Relaxed structures: Hf3Ge3N8

Biaxial strain was applied to Hf3Ge3N8 in the (11-20) plane. Positive strain is tensile. Indices refer to the conventional cell of the ordered crystal (R-3m). On the cubic axes of the simpler crystal in which Hf and Ge aren't told apart, (11-20) is of the type {110}. The atoms and the rest of the lattice relaxed, so that the only stress is the imposed one.

Hf3Ge3N8 (R-3m), relaxed in r2SCAN+D3(BJ)-ATM (our DFT code):
{"group": "R-3m", "cell": {"a": 6.061, "c": 15.312}, "sites": [["Ge", "9d", 0, 0.5, 0.5], ["Hf", "3a", 0, 0, 0], ["Hf", "6c", 0, 0, 0.3751], ["N", "6c", 0, 0, 0.2345], ["N", "18h", 0.0218, 0.5109, 0.7584]]}

Hf3Ge3N8 (R-3m), relaxed in OFR2 (VASP):
{"group": "R-3m", "cell": {"a": 6.074, "c": 15.325}, "sites": [["Ge", "9e", 0, 0.5, 0], ["Hf", "3b", 0, 0, 0.5], ["Hf", "6c", 0, 0, 0.1253], ["N", "6c", 0, 0, 0.2653], ["N", "18h", 0.0212, 0.5106, 0.2578]]}

Hf3Ge3N8 (R-3m), -3% biaxial strain in the (11-20) plane, relaxed in r2SCAN (our DFT code):
{"group": "C2/m", "cell": {"a": 10.203, "b": 6.259, "c": 6.014, "beta": 124.44}, "sites": [["Ge", "2b", 0, 0.5, 0], ["Ge", "4e", 0.25, 0.25, 0], ["Hf", "2d", 0, 0.5, 0.5], ["Hf", "4i", 0.1159, 0, 0.3675], ["N", "4i", 0.2383, 0.5, 0.2097], ["N", "4i", 0.2478, 0, 0.2218], ["N", "8j", 0.0151, 0.271, 0.7769]]}

Hf3Ge3N8 (R-3m), -3% biaxial strain in the (11-20) plane, relaxed in PBEsol (our DFT code):
{"group": "C2/m", "cell": {"a": 10.181, "b": 6.251, "c": 6.013, "beta": 124.36}, "sites": [["Ge", "2b", 0, 0.5, 0], ["Ge", "4e", 0.25, 0.25, 0], ["Hf", "2d", 0, 0.5, 0.5], ["Hf", "4i", 0.1163, 0, 0.3694], ["N", "4i", 0.2383, 0.5, 0.2088], ["N", "4i", 0.2478, 0, 0.2225], ["N", "8j", 0.0142, 0.2706, 0.7758]]}

Hf3Ge3N8 (R-3m), -3% biaxial strain in the (11-20) plane, relaxed in OFR2 (VASP):
{"group": "C2/m", "cell": {"a": 10.206, "b": 6.266, "c": 6.01, "beta": 124.47}, "sites": [["Ge", "2b", 0, 0.5, 0], ["Ge", "4e", 0.25, 0.25, 0], ["Hf", "2d", 0, 0.5, 0.5], ["Hf", "4i", 0.1161, 0, 0.3684], ["N", "4i", 0.2386, 0.5, 0.2099], ["N", "4i", 0.2481, 0, 0.2229], ["N", "8j", 0.0139, 0.2707, 0.7749]]}

Hf3Ge3N8 (R-3m), -1.5% biaxial strain in the (11-20) plane, relaxed in r2SCAN (our DFT code):
{"group": "C2/m", "cell": {"a": 10.361, "b": 6.157, "c": 6.107, "beta": 124.44}, "sites": [["Ge", "2b", 0, 0.5, 0], ["Ge", "4e", 0.25, 0.25, 0], ["Hf", "2d", 0, 0.5, 0.5], ["Hf", "4i", 0.121, 0, 0.3719], ["N", "4i", 0.2359, 0.5, 0.2061], ["N", "4i", 0.2495, 0.5, 0.7763], ["N", "8j", 0.0146, 0.2683, 0.7761]]}

Hf3Ge3N8 (R-3m), -1.5% biaxial strain in the (11-20) plane, relaxed in PBEsol (our DFT code):
{"group": "C2/m", "cell": {"a": 10.339, "b": 6.146, "c": 6.106, "beta": 124.36}, "sites": [["Ge", "2b", 0, 0.5, 0], ["Ge", "4e", 0.25, 0.25, 0], ["Hf", "2d", 0, 0.5, 0.5], ["Hf", "4i", 0.1217, 0, 0.3741], ["N", "4i", 0.2357, 0.5, 0.2051], ["N", "4i", 0.2495, 0.5, 0.7754], ["N", "8j", 0.0139, 0.2678, 0.7749]]}

Hf3Ge3N8 (R-3m), -1.5% biaxial strain in the (11-20) plane, relaxed in OFR2 (VASP):
{"group": "C2/m", "cell": {"a": 10.364, "b": 6.161, "c": 6.103, "beta": 124.47}, "sites": [["Ge", "2b", 0, 0.5, 0], ["Ge", "4e", 0.25, 0.25, 0], ["Hf", "2d", 0, 0.5, 0.5], ["Hf", "4i", 0.1214, 0, 0.3731], ["N", "4i", 0.2362, 0.5, 0.2065], ["N", "4i", 0.2492, 0.5, 0.7748], ["N", "8j", 0.0136, 0.2679, 0.7741]]}

Hf3Ge3N8 (R-3m), +1.5% biaxial strain in the (11-20) plane, relaxed in r2SCAN (our DFT code):
{"group": "C2/m", "cell": {"a": 10.677, "b": 6.003, "c": 6.293, "beta": 124.44}, "sites": [["Ge", "2b", 0, 0.5, 0], ["Ge", "4e", 0.25, 0.25, 0], ["Hf", "2d", 0, 0.5, 0.5], ["Hf", "4i", 0.1278, 0, 0.3761], ["N", "4i", 0.2336, 0.5, 0.2012], ["N", "4i", 0.2458, 0.5, 0.7745], ["N", "8j", 0.0126, 0.265, 0.7738]]}

Hf3Ge3N8 (R-3m), +1.5% biaxial strain in the (11-20) plane, relaxed in PBEsol (our DFT code):
{"group": "C2/m", "cell": {"a": 10.654, "b": 5.988, "c": 6.292, "beta": 124.36}, "sites": [["Ge", "2b", 0, 0.5, 0], ["Ge", "4e", 0.25, 0.25, 0], ["Hf", "2d", 0, 0.5, 0.5], ["Hf", "4i", 0.1287, 0, 0.3786], ["N", "4i", 0.2333, 0.5, 0.2006], ["N", "4i", 0.2458, 0.5, 0.7732], ["N", "8j", 0.0123, 0.2644, 0.7729]]}

Hf3Ge3N8 (R-3m), +1.5% biaxial strain in the (11-20) plane, relaxed in OFR2 (VASP):
{"group": "C2/m", "cell": {"a": 10.679, "b": 6.001, "c": 6.289, "beta": 124.47}, "sites": [["Ge", "2b", 0, 0.5, 0], ["Ge", "4e", 0.25, 0.25, 0], ["Hf", "2d", 0, 0.5, 0.5], ["Hf", "4i", 0.1283, 0, 0.3776], ["N", "4i", 0.2337, 0.5, 0.2021], ["N", "4i", 0.2455, 0.5, 0.7723], ["N", "8j", 0.0122, 0.2645, 0.7723]]}

Hf3Ge3N8 (R-3m), +3% biaxial strain in the (11-20) plane, relaxed in r2SCAN (our DFT code):
{"group": "C2/m", "cell": {"a": 10.835, "b": 5.944, "c": 6.386, "beta": 124.44}, "sites": [["Ge", "2b", 0, 0.5, 0], ["Ge", "4e", 0.25, 0.25, 0], ["Hf", "2d", 0, 0.5, 0.5], ["Hf", "4i", 0.1304, 0, 0.377], ["N", "4i", 0.233, 0.5, 0.1989], ["N", "4i", 0.2443, 0.5, 0.7746], ["N", "8j", 0.0107, 0.2643, 0.772]]}

Hf3Ge3N8 (R-3m), +3% biaxial strain in the (11-20) plane, relaxed in PBEsol (our DFT code):
{"group": "C2/m", "cell": {"a": 10.811, "b": 5.928, "c": 6.385, "beta": 124.36}, "sites": [["Ge", "2b", 0, 0.5, 0], ["Ge", "4e", 0.25, 0.25, 0], ["Hf", "2d", 0, 0.5, 0.5], ["Hf", "4i", 0.1312, 0, 0.3795], ["N", "4i", 0.2326, 0.5, 0.1985], ["N", "4i", 0.2444, 0.5, 0.773], ["N", "8j", 0.0108, 0.2636, 0.7714]]}

Hf3Ge3N8 (R-3m), +3% biaxial strain in the (11-20) plane, relaxed in r2SCAN+D3(BJ)-ATM (our DFT code):
{"group": "C2/m", "cell": {"a": 10.812, "b": 5.931, "c": 6.374, "beta": 124.43}, "sites": [["Ge", "2b", 0, 0.5, 0], ["Ge", "4e", 0.25, 0.25, 0], ["Hf", "2d", 0, 0.5, 0.5], ["Hf", "4i", 0.1305, 0, 0.3774], ["N", "4i", 0.233, 0.5, 0.199], ["N", "4i", 0.2444, 0.5, 0.7746], ["N", "8j", 0.011, 0.2642, 0.7724]]}

Hf3Ge3N8 (R-3m), +3% biaxial strain in the (11-20) plane, relaxed in OFR2 (VASP):
{"group": "C2/m", "cell": {"a": 10.837, "b": 5.94, "c": 6.382, "beta": 124.47}, "sites": [["Ge", "2b", 0, 0.5, 0], ["Ge", "4e", 0.25, 0.25, 0], ["Hf", "2d", 0, 0.5, 0.5], ["Hf", "4i", 0.1308, 0, 0.3786], ["N", "4i", 0.2331, 0.5, 0.2002], ["N", "4i", 0.2441, 0.5, 0.7719], ["N", "8j", 0.0108, 0.2636, 0.7708]]}

Hf3Ge3N8 (R-3m), +3% biaxial strain in the (11-20) plane, other dimensions held, relaxed in r2SCAN (our DFT code):
{"group": "C2/m", "cell": {"a": 10.835, "b": 6.073, "c": 6.386, "beta": 124.44}, "sites": [["Ge", "2b", 0, 0.5, 0], ["Ge", "4e", 0.25, 0.25, 0], ["Hf", "2d", 0, 0.5, 0.5], ["Hf", "4i", 0.1277, 0, 0.3747], ["N", "4i", 0.2333, 0.5, 0.1996], ["N", "4i", 0.2452, 0.5, 0.7736], ["N", "8j", 0.0112, 0.2652, 0.7714]]}

Hf3Ge3N8 (R-3m), +3% biaxial strain in the (11-20) plane, other dimensions held, relaxed in PBEsol (our DFT code):
{"group": "C2/m", "cell": {"a": 10.811, "b": 6.06, "c": 6.385, "beta": 124.36}, "sites": [["Ge", "2b", 0, 0.5, 0], ["Ge", "4e", 0.25, 0.25, 0], ["Hf", "2d", 0, 0.5, 0.5], ["Hf", "4i", 0.1285, 0, 0.3771], ["N", "4i", 0.233, 0.5, 0.1992], ["N", "4i", 0.2452, 0.5, 0.7722], ["N", "8j", 0.0109, 0.2646, 0.7706]]}

Hf3Ge3N8 (R-3m), +3% biaxial strain in the (11-20) plane, other dimensions held, relaxed in OFR2 (VASP):
{"group": "C2/m", "cell": {"a": 10.837, "b": 6.075, "c": 6.382, "beta": 124.47}, "sites": [["Ge", "2b", 0, 0.5, 0], ["Ge", "4e", 0.25, 0.25, 0], ["Hf", "2d", 0, 0.5, 0.5], ["Hf", "4i", 0.1281, 0, 0.3762], ["N", "4i", 0.2335, 0.5, 0.2008], ["N", "4i", 0.2448, 0.5, 0.7712], ["N", "8j", 0.0109, 0.2647, 0.7698]]}
